Magnetic moments of Fe3Pd5Ag2 (C2/m)

The starting structure is that of Pd7Ga3 (C2/m), with Ga replaced by Fe, and the Pd on one of its sites replaced by Ag.

Method
VASP relaxed the atoms and the lattice in PBE, with PBE PAW potentials (Fe_pv, Pd, Ag), a 520 eV cutoff, Gaussian smearing of 0.1 eV and 7×7×5 k-points along the computed cell's own vectors. The spins are collinear and spin–orbit coupling is left out, so no moment has an orbital part. An atom's moment is the part within a sphere round it, so the atoms' moments needn't add up to the cell's. In a test, such moments on V to Ni lay typically 0.2 to 0.4 μB from measured ordered moments. In a test, a search of spin orders like the one below ended with antiparallel spins for three in four known antiferromagnets, and with parallel ones for seven in eight ferromagnets.

Computing times, on virtual CPUs of a shared Intel Xeon server
Method | k-points | Work | Runs | Total CPU time
PBE (VASP) | 7×7×5 | 1 cell of 10 atoms, relaxed | 7 | 14 h
A total includes any relaxation, mostly from another method's geometry, and further runs for band edges, spin states, other properties or references, whose cells and meshes can differ.

The PBE formation energy is against the pure elements, each relaxed by the same method, and has no fitted corrections. In a test on known compounds, such values lay typically 0.05 eV per atom from measured enthalpies, and over 0.18 in one case of ten.

Structure
The crystal is monoclinic (C2/m). Its 10-atom cell in extended XYZ format, in Å:
10
Lattice="6.9906 -1.9695 0.3739 6.9906 1.9695 0.3739 -1.1751 0 5.3834" pbc="T T T"
Fe 0 0 0
Fe 2.091 0 3.45
Fe 10.715 0 2.681
Pd -0.588 0 2.692
Pd 2.684 0 0.766
Pd 10.122 0 5.366
Pd 5.395 0 1.326
Pd 7.411 0 4.805
Ag 4.746 0 4.007
Ag 8.06 0 2.124

Spin moments in μB, in the same order of atoms:
PBE: 3.26 3.14 3.14 0.25 0.25 0.25 0.25 0.25 0.04 0.04

Results
Net spin moment of the 10-atom cell: PBE gives 10.93 μB
Formation energy: PBE gives 0.028 eV/atom
Volume: PBE gives 15.00 Å³ per atom

In PBE the state given has parallel spins, and no gap or one of under 0.1 eV. Its spins started with sizes of 3 μB on Fe. The crystal was first relaxed from a start with parallel spins, and two other patterns of signs were then tried at that geometry. The first state is the one given. The nearest other had antiparallel spins that cancel, and lay 39 meV per atom of Fe above it. An order that wasn't tried may lie lower. The relaxation kept the symmetry of the atoms and their starting spins. Any distortions of under 0.02 Å were then averaged out.

As the formation energy is positive, the crystal is unstable against its elements in this method.